Crystal record: Ca2Mn2Ni5F18 (P-1)

The starting structure is that of Ba2Ni7F18 (P-1), with the Ni on one of its sites replaced by Mn, and Ba replaced by Ca.

Method
VASP relaxed the atoms and the lattice in PBE+U, with PBE PAW potentials (F, Ca_pv, Mn_pv, Ni_pv), a 520 eV cutoff, Gaussian smearing of 0.05 eV, U = 3.9 eV on Mn d, U = 6.2 eV on Ni d and 4×4×3 k-points along the computed cell's own vectors. r2SCAN was run once at that geometry, with no U, from the same starting spins. The spins are collinear and spin–orbit coupling is left out, so no moment has an orbital part. An atom's moment is the part within a sphere round it, so the atoms' moments needn't add up to the cell's. In a test, such moments on V to Ni lay typically 0.2 to 0.4 μB from measured ordered moments. In a test, a search of spin orders like the one below ended with antiparallel spins for three in four known antiferromagnets, and with parallel ones for seven in eight ferromagnets.

Computing times, on virtual CPUs of a shared Intel Xeon server
Method | k-points | Work | Runs | Total CPU time
PBE+U (VASP) | 4×4×3 | 1 cell of 27 atoms, relaxed | 6 | 11 h
r2SCAN (VASP) | 4×4×3 | 1 cell of 27 atoms, fixed geometry | 1 | 3.6 h
A total includes any relaxation, mostly from another method's geometry, and further runs for band edges, spin states, other properties or references, whose cells and meshes can differ.

The PBE+U formation energy is against the pure elements, each relaxed by the same method but with no U on Mn or Ni. It includes the fitted corrections of Wang et al. (2021) that the Materials Project uses: −0.462 eV for each F, −1.668 eV for each Mn and −2.541 eV for each Ni. In a test on known compounds, such values lay typically 0.05 eV per atom from measured enthalpies, and over 0.18 in one case of ten. It doesn't show whether the crystal is stable against other compounds.

Structure
The crystal is triclinic (P-1). Its 27-atom cell in fractional coordinates:
a, b, c = 6.746, 7.185, 7.701 Å; α, β, γ = 94.95°, 92.79°, 113.24°
F 0.3218 0.5274 0.0161
F 0.6782 0.4726 0.9839
F 0.4593 0.0663 0.8052
F 0.5407 0.9337 0.1948
F 0.7993 0.3628 0.6669
F 0.2007 0.6372 0.3331
F 0.2675 0.1529 0.091
F 0.7325 0.8471 0.909
F 0.0829 0.1502 0.7495
F 0.5308 0.488 0.3097
F 0.4692 0.512 0.6903
F 0.1026 0.7252 0.891
F 0.8974 0.2748 0.109
F 0.6892 0.96 0.5558
F 0.3108 0.04 0.4442
F 0.9661 0.739 0.578
F 0.0339 0.261 0.422
F 0.9171 0.8498 0.2505
Ca 0.6731 0.2391 0.3772
Ca 0.3269 0.7609 0.6228
Mn 0.796 0.1517 0.8494
Mn 0.204 0.8483 0.1506
Ni 0.3739 0.2999 0.8707
Ni 0.6261 0.7001 0.1293
Ni 0.2019 0.3762 0.2244
Ni 0.7981 0.6238 0.7756
Ni 0 0 0.5

Spin moments in μB, in the same order of atoms:
PBE+U: −0.06 −0.06 0.00 0.00 −0.01 −0.01 −0.02 −0.02 0.02 −0.04 −0.04 0.00 0.00 0.03 0.03 0.00 0.00 0.02 0.00 0.00 4.67 4.67 −1.84 −1.84 −1.83 −1.83 1.84
r2SCAN: −0.10 −0.10 −0.01 −0.01 −0.01 −0.01 −0.04 −0.04 0.02 −0.07 −0.07 −0.01 −0.01 0.05 0.05 0.00 0.00 0.02 0.00 0.00 4.61 4.61 −1.75 −1.75 −1.75 −1.75 1.76

Results
Net spin moment of the 27-atom cell: PBE+U gives 4.00 μB, r2SCAN gives 4.00 μB
Formation energy: PBE+U gives −2.846 eV/atom
Volume: PBE+U gives 12.61 Å³ per atom

In PBE+U the state given has antiparallel spins that don't cancel, and a gap at the computed k-points. Its spins started with sizes of 5 μB on Mn and 3 μB on Ni. The crystal was first relaxed from a start with parallel spins, and two other patterns of signs were then tried at that geometry. The lower lay 8 meV per atom of Mn or Ni below the first state, so it was relaxed in its turn and is the one given. The first had parallel spins, with a net moment of 20.00 μB for this cell. So small a difference leaves the true order open. The relaxation kept the symmetry of the atoms and their starting spins. Any distortions of under 0.02 Å were then averaged out.